Relaxed structures: Mo6CoAg

In Mo6CoAg, one Ag atom in 4 was replaced by In or Pt. All runs used one cell of 32 atoms, in which the atoms and the lattice relaxed.

Mo6CoAg (Pm-3), spin-polarized, relaxed in PBEsol:
{"group": "Pm-3", "cell": {"a": 4.912}, "sites": [["Ag", "1a", 0, 0, 0], ["Co", "1b", 0.5, 0.5, 0.5], ["Mo", "6g", 0, 0.258, 0.5]]}

Mo6CoAg (Pm-3), spin-polarized, relaxed in r2SCAN (doubtful):
{"group": "Pm-3", "cell": {"a": 4.956}, "sites": [["Ag", "1a", 0, 0, 0], ["Co", "1b", 0.5, 0.5, 0.5], ["Mo", "6g", 0, 0.2597, 0.5]]}

Mo6CoAg (Pm-3), spin-polarized, relaxed in HSE06 (doubtful):
{"group": "Pm-3", "cell": {"a": 4.952}, "sites": [["Ag", "1a", 0, 0, 0], ["Co", "1b", 0.5, 0.5, 0.5], ["Mo", "6g", 0, 0.2609, 0.5]]}

Mo6CoAg (Pm-3), spin-polarized, relaxed in HSE12s (doubtful):
{"group": "Pm-3", "cell": {"a": 4.954}, "sites": [["Ag", "1a", 0, 0, 0], ["Co", "1b", 0.5, 0.5, 0.5], ["Mo", "6g", 0, 0.2605, 0.5]]}

In substituting for Ag in Mo6CoAg (Pm-3), 1 in 4, spin-polarized, relaxed in PBEsol:
{"group": "Im-3", "cell": {"a": 9.844}, "sites": [["Ag", "6b", 0, 0, 0.5], ["Co", "8c", 0.25, 0.25, 0.25], ["In", "2a", 0, 0, 0], ["Mo", "24g", 0, 0.1294, 0.2521], ["Mo", "24g", 0, 0.3713, 0.2499]]}

In substituting for Ag in Mo6CoAg (Pm-3), 1 in 4, spin-polarized, relaxed in r2SCAN (doubtful):
{"group": "Im-3", "cell": {"a": 9.934}, "sites": [["Ag", "6b", 0, 0, 0.5], ["Co", "8c", 0.25, 0.25, 0.25], ["In", "2a", 0, 0, 0], ["Mo", "24g", 0, 0.1303, 0.252], ["Mo", "24g", 0, 0.3702, 0.2498]]}

In substituting for Ag in Mo6CoAg (Pm-3), 1 in 4, spin-polarized, relaxed in HSE06 (doubtful):
{"group": "Im-3", "cell": {"a": 9.928}, "sites": [["Ag", "6b", 0, 0, 0.5], ["Co", "8c", 0.25, 0.25, 0.25], ["In", "2a", 0, 0, 0], ["Mo", "24g", 0, 0.1312, 0.2522], ["Mo", "24g", 0, 0.369, 0.2497]]}

In substituting for Ag in Mo6CoAg (Pm-3), 1 in 4, spin-polarized, relaxed in HSE12s (doubtful):
{"group": "Im-3", "cell": {"a": 9.932}, "sites": [["Ag", "6b", 0, 0, 0.5], ["Co", "8c", 0.25, 0.25, 0.25], ["In", "2a", 0, 0, 0], ["Mo", "24g", 0, 0.131, 0.2523], ["Mo", "24g", 0, 0.3691, 0.2497]]}

Pt substituting for Ag in Mo6CoAg (Pm-3), 1 in 4, spin-polarized, relaxed in PBEsol:
{"group": "Im-3", "cell": {"a": 9.818}, "sites": [["Ag", "6b", 0, 0, 0.5], ["Co", "8c", 0.25, 0.25, 0.25], ["Mo", "24g", 0, 0.1285, 0.2492], ["Mo", "24g", 0, 0.3712, 0.2499], ["Pt", "2a", 0, 0, 0]]}

Pt substituting for Ag in Mo6CoAg (Pm-3), 1 in 4, spin-polarized, relaxed in r2SCAN (doubtful):
{"group": "Im-3", "cell": {"a": 9.902}, "sites": [["Ag", "6b", 0, 0, 0.5], ["Co", "8c", 0.25, 0.25, 0.25], ["Mo", "24g", 0, 0.129, 0.2487], ["Mo", "24g", 0, 0.3706, 0.2499], ["Pt", "2a", 0, 0, 0]]}

Pt substituting for Ag in Mo6CoAg (Pm-3), 1 in 4, spin-polarized, relaxed in HSE06 (doubtful):
{"group": "Im-3", "cell": {"a": 9.888}, "sites": [["Ag", "6b", 0, 0, 0.5], ["Co", "8c", 0.25, 0.25, 0.25], ["Mo", "24g", 0, 0.1289, 0.2486], ["Mo", "24g", 0, 0.3701, 0.2498], ["Pt", "2a", 0, 0, 0]]}

Pt substituting for Ag in Mo6CoAg (Pm-3), 1 in 4, spin-polarized, relaxed in HSE12s (doubtful):
{"group": "Im-3", "cell": {"a": 9.894}, "sites": [["Ag", "6b", 0, 0, 0.5], ["Co", "8c", 0.25, 0.25, 0.25], ["Mo", "24g", 0, 0.1285, 0.2485], ["Mo", "24g", 0, 0.37, 0.2496], ["Pt", "2a", 0, 0, 0]]}
